LaTlS2 (Imma)

This crystal was modelled from ErTlS2 (R-3m) by replacing Er by La, then rearranging the La and Tl atoms into a pattern of space group C2/m.

Structure relaxed by r2SCAN in our DFT code. Also run on that structure: the hybrid HSE06 (our DFT code). Relaxed separately: PBEsol (our DFT code).

Computing times, on virtual CPUs of a shared AMD EPYC server
Method | k-points | One run
r2SCAN (our DFT code) | 5×5×5 | 73 s on 2 CPUs
r2SCAN (VASP) | 5×5×5 | not given
PBEsol (our DFT code) | 5×5×5 | 1.8 min on 1 CPU
SCAN (VASP) | 5×5×5 | not given
DSH (our DFT code) | 3×3×3 | 2 min on 2 CPUs
HSE06 (our DFT code) | 5×5×5 | 77 s on 12 CPUs
One run is the wall time to compute the 16-atom cell from scratch, at fixed geometry with those k-points, plus any analysis of its bands, orbitals and charges, which differs between methods. One run of DSH (our DFT code) leaves out the run for its permittivity.

Spin-orbit coupling is left out of the properties listed below, though the crystal holds Tl. The formation energy's elemental references include the S8 molecule.

Band gap (eV): r2SCAN gives 0.40, HSE06 gives 0.61, PBEsol gives 0.14
Formation energy (eV/atom): r2SCAN gives −1.649, PBEsol gives −1.411
Volume per atom (Å³): r2SCAN gives 28.36, PBEsol gives 27.03
Bulk modulus (GPa): PBEsol gives 52
Harmonic-mean electron mass (m_e): r2SCAN gives 0.817, HSE06 gives 0.637

In r2SCAN the gap is direct in this ordered cell; the valence edge is mainly La d, Tl s and S p; the conduction edge is mainly La d. WC in the program GPAW has no result, as it didn't converge within the allowed steps.

At 0 K, PBEsol finds no imaginary vibration at the zone centre, though the machine-learned potential MACE-MPA-0 finds it unstable, with imaginary vibration at the zone centre (down to 36i cm⁻¹). In r2SCAN another ordering, of space group R-3m, lies 119 meV/atom lower.

data_LaTlS2
_symmetry_space_group_name_H-M 'Imma'
_symmetry_Int_Tables_number 74
_cell_length_a 8.491
_cell_length_b 12.287
_cell_length_c 8.697
_cell_angle_alpha 90
_cell_angle_beta 90
_cell_angle_gamma 90
loop_
_atom_site_label
_atom_site_fract_x
_atom_site_fract_y
_atom_site_fract_z
S1 0.25 0.0132 0.75
S2 0 0.25 0.5182
S3 0 0.75 0.035
La1 0 0 0.5
Tl1 0 0 0
Tl2 0.25 0.25 0.25
La2 0.25 0.25 0.75